Relaxed structures: Mg3Al2SiO8

Biaxial strain was applied to Mg3Al2SiO8 in the (010) plane. Positive strain is tensile. Indices refer to the conventional cell of the ordered crystal (Cm). The atoms and the rest of the lattice relaxed, so that the only stress is the imposed one.

Mg3Al2SiO8 (Cm), relaxed in r2SCAN (VASP):
{"group": "Cm", "cell": {"a": 16.625, "b": 3.014, "c": 5.545, "beta": 95.42}, "sites": [["Al", "2a", 0.0017, 0, 0.9603], ["Al", "2a", 0.009, 0.5, 0.5014], ["Mg", "2a", 0.1774, 0.5, 0.8997], ["Mg", "2a", 0.3277, 0.5, 0.6101], ["Mg", "2a", 0.3357, 0, 0.1155], ["O", "2a", 0.0547, 0.5, 0.8362], ["O", "2a", 0.0713, 0, 0.409], ["O", "2a", 0.1712, 0, 0.1025], ["O", "2a", 0.1837, 0.5, 0.5417], ["O", "2a", 0.2875, 0, 0.4211], ["O", "2a", 0.3, 0.5, 0.9309], ["O", "2a", 0.4457, 0.5, 0.6289], ["O", "2a", 0.4572, 0, 0.1496], ["Si", "2a", 0.1772, 0, 0.3932]]}

Mg3Al2SiO8 (Cm), -0.5% biaxial strain in the (010) plane, relaxed in r2SCAN (VASP):
{"group": "Cm", "cell": {"a": 16.541, "b": 3.026, "c": 5.518, "beta": 95.42}, "sites": [["Al", "2a", 0.4914, 0, 0.4985], ["Al", "2a", 0.4979, 0.5, 0.0375], ["Mg", "2a", 0.1644, 0.5, 0.8849], ["Mg", "2a", 0.1723, 0, 0.3902], ["Mg", "2a", 0.3225, 0, 0.1012], ["O", "2a", 0.0429, 0.5, 0.8481], ["O", "2a", 0.0543, 0, 0.3697], ["O", "2a", 0.1998, 0, 0.0683], ["O", "2a", 0.2124, 0.5, 0.578], ["O", "2a", 0.3164, 0, 0.46], ["O", "2a", 0.3286, 0.5, 0.8997], ["O", "2a", 0.429, 0.5, 0.5929], ["O", "2a", 0.4453, 0, 0.1632], ["Si", "2a", 0.3228, 0.5, 0.6077]]}

Mg3Al2SiO8 (Cm), -0.5% biaxial strain in the (010) plane, relaxed in PBEsol (VASP):
{"group": "Cm", "cell": {"a": 16.561, "b": 3.044, "c": 5.531, "beta": 95.62}, "sites": [["Al", "2a", 0.0032, 0, 0.9665], ["Al", "2a", 0.0084, 0.5, 0.5023], ["Mg", "2a", 0.1775, 0.5, 0.8978], ["Mg", "2a", 0.3278, 0.5, 0.6101], ["Mg", "2a", 0.3358, 0, 0.1152], ["O", "2a", 0.0547, 0.5, 0.8372], ["O", "2a", 0.0707, 0, 0.4051], ["O", "2a", 0.1707, 0, 0.098], ["O", "2a", 0.1833, 0.5, 0.5392], ["O", "2a", 0.2872, 0, 0.4219], ["O", "2a", 0.3001, 0.5, 0.9321], ["O", "2a", 0.446, 0.5, 0.6301], ["O", "2a", 0.4574, 0, 0.1532], ["Si", "2a", 0.1771, 0, 0.3912]]}

Mg3Al2SiO8 (Cm), +0.5% biaxial strain in the (010) plane, relaxed in r2SCAN (VASP):
{"group": "Cm", "cell": {"a": 16.708, "b": 3.003, "c": 5.573, "beta": 95.42}, "sites": [["Al", "2a", 0.0013, 0, 0.9584], ["Al", "2a", 0.0094, 0.5, 0.5017], ["Mg", "2a", 0.1773, 0.5, 0.9006], ["Mg", "2a", 0.3278, 0.5, 0.6104], ["Mg", "2a", 0.3358, 0, 0.1157], ["O", "2a", 0.0547, 0.5, 0.8358], ["O", "2a", 0.0715, 0, 0.4106], ["O", "2a", 0.171, 0, 0.1045], ["O", "2a", 0.1839, 0.5, 0.5432], ["O", "2a", 0.2874, 0, 0.4202], ["O", "2a", 0.2998, 0.5, 0.93], ["O", "2a", 0.4457, 0.5, 0.6277], ["O", "2a", 0.4572, 0, 0.1472], ["Si", "2a", 0.1772, 0, 0.3939]]}

Mg3Al2SiO8 (Cm), +0.5% biaxial strain in the (010) plane, relaxed in PBEsol (VASP):
{"group": "Cm", "cell": {"a": 16.728, "b": 3.02, "c": 5.586, "beta": 95.62}, "sites": [["Al", "2a", 0.0023, 0, 0.9615], ["Al", "2a", 0.0092, 0.5, 0.5019], ["Mg", "2a", 0.1774, 0.5, 0.8999], ["Mg", "2a", 0.3279, 0.5, 0.6107], ["Mg", "2a", 0.3361, 0, 0.116], ["O", "2a", 0.0547, 0.5, 0.8359], ["O", "2a", 0.0713, 0, 0.4092], ["O", "2a", 0.1702, 0, 0.1025], ["O", "2a", 0.1837, 0.5, 0.5429], ["O", "2a", 0.287, 0, 0.42], ["O", "2a", 0.2998, 0.5, 0.9305], ["O", "2a", 0.4459, 0.5, 0.6272], ["O", "2a", 0.4576, 0, 0.1486], ["Si", "2a", 0.1771, 0, 0.3931]]}

Mg3Al2SiO8 (Cm), +1% biaxial strain in the (010) plane, relaxed in r2SCAN (VASP):
{"group": "Cm", "cell": {"a": 16.791, "b": 2.992, "c": 5.601, "beta": 95.42}, "sites": [["Al", "2a", 0.0009, 0, 0.9569], ["Al", "2a", 0.0098, 0.5, 0.5024], ["Mg", "2a", 0.1772, 0.5, 0.9015], ["Mg", "2a", 0.328, 0.5, 0.6107], ["Mg", "2a", 0.3358, 0, 0.1159], ["O", "2a", 0.0547, 0.5, 0.8356], ["O", "2a", 0.0717, 0, 0.4117], ["O", "2a", 0.1709, 0, 0.1065], ["O", "2a", 0.1839, 0.5, 0.5445], ["O", "2a", 0.2874, 0, 0.4196], ["O", "2a", 0.2996, 0.5, 0.929], ["O", "2a", 0.4458, 0.5, 0.6267], ["O", "2a", 0.4571, 0, 0.1445], ["Si", "2a", 0.1772, 0, 0.3946]]}

Mg3Al2SiO8 (Cm), +1% biaxial strain in the (010) plane, relaxed in PBEsol (VASP):
{"group": "Cm", "cell": {"a": 16.811, "b": 3.009, "c": 5.614, "beta": 95.62}, "sites": [["Al", "2a", 0.4904, 0, 0.4977], ["Al", "2a", 0.4981, 0.5, 0.0403], ["Mg", "2a", 0.1639, 0.5, 0.8837], ["Mg", "2a", 0.172, 0, 0.389], ["Mg", "2a", 0.3227, 0, 0.0992], ["O", "2a", 0.0425, 0.5, 0.8539], ["O", "2a", 0.0541, 0, 0.374], ["O", "2a", 0.2004, 0, 0.0704], ["O", "2a", 0.2131, 0.5, 0.5807], ["O", "2a", 0.3162, 0, 0.4556], ["O", "2a", 0.3299, 0.5, 0.8955], ["O", "2a", 0.4285, 0.5, 0.5895], ["O", "2a", 0.4453, 0, 0.1644], ["Si", "2a", 0.3229, 0.5, 0.6062]]}

Mg3Al2SiO8 (Cm), +1% biaxial strain in the (010) plane, other dimensions held, relaxed in r2SCAN (VASP):
{"group": "Cm", "cell": {"a": 16.791, "b": 3.014, "c": 5.601, "beta": 95.42}, "sites": [["Al", "2a", 0.0008, 0, 0.9557], ["Al", "2a", 0.0099, 0.5, 0.5018], ["Mg", "2a", 0.1771, 0.5, 0.9016], ["Mg", "2a", 0.3277, 0.5, 0.6104], ["Mg", "2a", 0.3356, 0, 0.1156], ["O", "2a", 0.0545, 0.5, 0.8354], ["O", "2a", 0.0719, 0, 0.4129], ["O", "2a", 0.171, 0, 0.1059], ["O", "2a", 0.184, 0.5, 0.5431], ["O", "2a", 0.2874, 0, 0.4204], ["O", "2a", 0.2998, 0.5, 0.9299], ["O", "2a", 0.4458, 0.5, 0.6273], ["O", "2a", 0.4573, 0, 0.1456], ["Si", "2a", 0.1773, 0, 0.3945]]}

Mg3Al2SiO8 (Cm), +1% biaxial strain in the (010) plane, other dimensions held, relaxed in PBEsol (VASP):
{"group": "Cm", "cell": {"a": 16.811, "b": 3.032, "c": 5.614, "beta": 95.62}, "sites": [["Al", "2a", 0.0017, 0, 0.9583], ["Al", "2a", 0.0097, 0.5, 0.5018], ["Mg", "2a", 0.1772, 0.5, 0.901], ["Mg", "2a", 0.3277, 0.5, 0.6107], ["Mg", "2a", 0.336, 0, 0.1159], ["O", "2a", 0.0545, 0.5, 0.8353], ["O", "2a", 0.0717, 0, 0.412], ["O", "2a", 0.1701, 0, 0.1038], ["O", "2a", 0.1839, 0.5, 0.5429], ["O", "2a", 0.2869, 0, 0.42], ["O", "2a", 0.2997, 0.5, 0.9305], ["O", "2a", 0.4459, 0.5, 0.6267], ["O", "2a", 0.4577, 0, 0.1472], ["Si", "2a", 0.1772, 0, 0.3937]]}
